Crystal record: InGaSeTe (Fmmm)

InGaSeTe was derived from InGaSeTe (Ima2; itself made from InGaSe2 by substitution) by rearranging the Se and Te atoms into a pattern of space group Fmmm.

Method
Structure relaxed by PBEsol in the program VASP. Relaxed separately: the machine-learned potential PET-OMAD-S.

Computing times, on virtual CPUs of a shared server
Method | k-points | One run
PBEsol (VASP) | 5×5×5 | not given
r2SCAN (GPAW) | 5×5×5 | 8.8 min on 4 CPUs
PET-OMAD-S | n/a | under 1 s on 1 CPU
One run is the wall time to compute the 8-atom cell from scratch, at fixed geometry with those k-points, plus any analysis of its bands, orbitals and charges, which differs between methods.

A machine-learned potential finds that this structure, once disturbed, distorts and gains at least 10 meV per atom.

Structure
data_InGaSeTe
_symmetry_space_group_name_H-M 'Fmmm'
_symmetry_Int_Tables_number 69
_cell_length_a 6.514
_cell_length_b 11.334
_cell_length_c 11.604
_cell_angle_alpha 90
_cell_angle_beta 90
_cell_angle_gamma 90
loop_
_atom_site_label
_atom_site_fract_x
_atom_site_fract_y
_atom_site_fract_z
Ga1 0.2369 0 0
Se1 0 0 0.1639
Te1 0 0.3223 0
In1 0.25 0.25 0.25

Ga has 2 Se at 2.45 and 2 Te at 2.64 Å.

Properties
Property | PBEsol | PET-OMAD-S
Formation energy (eV/atom) | −0.352 | −0.359
Volume per atom (Å³) | 26.77 | 26.73
Highest TO phonon at Γ (cm⁻¹) | 248 | 245

It has no band gap in PBEsol.

Stability
At 0 K, PBEsol finds it unstable, with imaginary vibration at the zone centre (down to 49i cm⁻¹).